Crystal record: CdHgMg4S6 (P3m1)

CdHgMg4S6 was modelled from CdHgZn4Te6 (P3m1; itself made from ZnTe by substitution) by replacing Te by S, then replacing Zn by Mg.

Method
We optimised the atoms and lattice with plane-wave HSE06 in our DFT code, keeping the symmetry. We then ran MGGAC (VASP) on the result. For comparison we relaxed it with r2SCAN (our DFT code) and the machine-learned potential PET-OMat-S.

Computing times, on virtual CPUs of a shared Intel Xeon server
Method | k-points | One run
HSE06 (our DFT code) | 4×4×1 | 2.2 min on 1 CPU
r2SCAN (our DFT code) | 7×7×1 | 2 min on 1 CPU
MGGAC (VASP) | 7×7×1 | not given
mBJ (VASP) | 7×7×1 | not given
r2SCANh (VASP) | 4×4×1 | not given
PET-OMat-S | n/a | under 1 s on 1 CPU
One run is the wall time to compute the 12-atom cell from scratch, at fixed geometry with those k-points, plus any analysis of its bands, orbitals and charges, which differs between methods. Semilocal runs correct the energies, forces and stresses of HSE06 (our DFT code) and r2SCANh (VASP) for a coarse k-mesh, and a single run's time leaves them out.

Spin-orbit coupling is left out of the properties listed below, though the crystal holds Hg. The formation energy's elemental references include the S8 molecule. MGGAC is a meta-GGA whose exchange comes from a model hole and depends on the kinetic energy density alone. The HSE06 k-mesh is coarse, which can put its gap about 0.05 eV off.

Structure
The crystal is trigonal (P3m1). Its primitive cell in extended XYZ format, in Å:
12
Lattice="4.0832 0 0 -2.0416 3.5361 0 0 0 19.6989" pbc="T T T"
Mg 0 2.357 0.11
Mg 2.042 1.179 3.3
Mg 0 2.357 6.489
Mg 2.042 1.179 9.674
Cd 2.042 1.179 16.519
S 0 2.357 2.564
S 2.042 1.179 5.754
S 0 2.357 8.943
S 2.042 1.179 12.141
S 0 2.357 15.63
S 2.042 1.179 19.077
Hg 0 2.357 13.068

Mg has 4 S at 2.45 to 2.47 Å; Cd has 4 S at 2.52 to 2.56 Å; Hg has 4 S at 2.53 to 2.56 Å.

Properties
Property | HSE06 | r2SCAN | PET-OMat-S | MGGAC
Band gap (eV) | 2.13 | 1.56 | n/a | 2.14
Formation energy (eV/atom) | −1.220 | −1.284 | −1.073 | n/a
Volume per atom (Å³) | 23.70 | 23.69 | 24.24 | n/a
Bulk modulus (GPa) | n/a | n/a | 53 | n/a
Harmonic-mean electron mass (m_e) | n/a | 0.261 | n/a | 0.324
Harmonic-mean hole mass (m_e) | n/a | 0.52 | n/a | 0.59

In HSE06 the gap is direct.

Stability
At 0 K, HSE06 finds no imaginary vibration at the zone centre.